Crystal record: MgCdZn2O4 (Ima2)

MgCdZn2O4 was modelled from MgCdZn2O4 (Pm; itself made from ZnO by substitution) by rearranging the Mg and Zn atoms into a pattern of space group Ima2.

The geometry is from PBEsol (VASP, 520 eV cutoff) under symmetry constraints. Single-point runs followed with the hybrid HSE06 (VASP) and PBEsol+U (Quantum ESPRESSO; U = 6 eV on Zn 3d with atomic projectors).

Computing times, on virtual CPUs of a shared server
Method | k-points | One run
PBEsol (VASP) | 5×5×5 | not given
PBEsol+U (Quantum ESPRESSO) | 5×5×5 | 4.1 min on 8 CPUs
TPSS (VASP) | 5×5×5 | not given
HSE06 (VASP) | 3×3×3 | not given
One run is the wall time to compute the 16-atom cell from scratch, at fixed geometry with those k-points, plus any analysis of its bands, orbitals and charges, which differs between methods.

{"space_group": "Ima2 (No. 46)", "abc_angstrom": [6.618, 7.866, 8.278], "angles": [90, 90, 90], "sites": [["O", "4b", 0.25, 0.4996, 0.3415], ["O", "4b", 0.75, 0.0002, 0.1838], ["O", "8c", 0.5018, 0.1889, 0.4824], ["Mg", "4b", 0.75, 0.176, 0.0054], ["Zn", "4b", 0.25, 0.1838, 0.004], ["Zn", "4a", 0, 0, 0.3152], ["Cd", "4a", 0, 0, 0.6803]]}

Mg has 4 O at 1.94 to 2.02 Å; Zn has 4 O at 1.95 to 2.08 Å; Cd has 4 O at 2.13 to 2.21 Å.

Band gap (eV): PBEsol gives 0.88, HSE06 gives 2.51, PBEsol+U gives 1.01
Formation energy (eV/atom): PBEsol gives −1.627
Volume per atom (Å³): PBEsol gives 13.47
Harmonic-mean electron mass (m_e): PBEsol gives 0.187, PBEsol+U gives 0.202
Harmonic-mean hole mass (m_e): PBEsol gives 0.55, PBEsol+U gives 0.66

In PBEsol the gap is direct in this ordered cell; the valence edge is mainly O p.

At 0 K, the machine-learned potential SevenNet-0 finds no imaginary vibration at the zone centre.